Relaxed structures: YRh2B2C

In YRh2B2C, a fraction x of the Rh atoms was replaced by Co. Every composition used one cell of 12 atoms with 4 of these sites, and the atoms and the lattice relaxed.

YRh2B2C (Fmmm), relaxed in r2SCAN (VASP):
{"group": "Fmmm", "cell": {"a": 5.331, "b": 5.334, "c": 10.353}, "sites": [["B", "8i", 0, 0, 0.3555], ["C", "4b", 0, 0, 0.5], ["Rh", "8f", 0.25, 0.25, 0.25], ["Y", "4a", 0, 0, 0]]}

Y2CoRh3B4C2 (C222), relaxed in PBEsol (VASP):
{"group": "C222", "cell": {"a": 5.203, "b": 10.324, "c": 5.203}, "sites": [["B", "8l", 0.2421, 0.1049, 0.2595], ["C", "4k", 0.25, 0.25, 0.2538], ["Co", "2d", 0, 0, 0.5], ["Rh", "2a", 0, 0, 0], ["Rh", "2b", 0, 0.5, 0], ["Rh", "2c", 0, 0.5, 0.5], ["Y", "4k", 0.25, 0.25, 0.7513]]}

YCoRhB2C (I-4m2), relaxed in r2SCAN (VASP):
{"group": "I-4m2", "cell": {"a": 3.616, "c": 10.502}, "sites": [["B", "4e", 0, 0, 0.357], ["C", "2b", 0, 0, 0.5], ["Co", "2d", 0, 0.5, 0.75], ["Rh", "2c", 0, 0.5, 0.25], ["Y", "2a", 0, 0, 0]]}

YCoRhB2C (I-4m2), relaxed in PBEsol (VASP):
{"group": "I-4m2", "cell": {"a": 3.595, "c": 10.441}, "sites": [["B", "4e", 0, 0, 0.3563], ["C", "2b", 0, 0, 0.5], ["Co", "2c", 0, 0.5, 0.25], ["Rh", "2d", 0, 0.5, 0.75], ["Y", "2a", 0, 0, 0]]}

Y2Co3RhB4C2 (C222), relaxed in PBEsol (VASP):
{"group": "C222", "cell": {"a": 5.014, "b": 10.329, "c": 5.015}, "sites": [["B", "8l", 0.2421, 0.1046, 0.2398], ["C", "4k", 0.25, 0.25, 0.2469], ["Co", "2a", 0, 0, 0], ["Co", "2b", 0, 0.5, 0], ["Co", "2d", 0, 0, 0.5], ["Rh", "2c", 0, 0.5, 0.5], ["Y", "4k", 0.25, 0.25, 0.7489]]}

YCo2B2C (I4/mmm), relaxed in r2SCAN (VASP):
{"group": "I4/mmm", "cell": {"a": 3.508, "c": 10.332}, "sites": [["B", "4e", 0, 0, 0.3539], ["C", "2b", 0, 0, 0.5], ["Co", "4d", 0, 0.5, 0.25], ["Y", "2a", 0, 0, 0]]}

YCo2B2C (I4/mmm), relaxed in PBEsol (VASP):
{"group": "I4/mmm", "cell": {"a": 3.49, "c": 10.263}, "sites": [["B", "4e", 0, 0, 0.3533], ["C", "2b", 0, 0, 0.5], ["Co", "4d", 0, 0.5, 0.25], ["Y", "2a", 0, 0, 0]]}
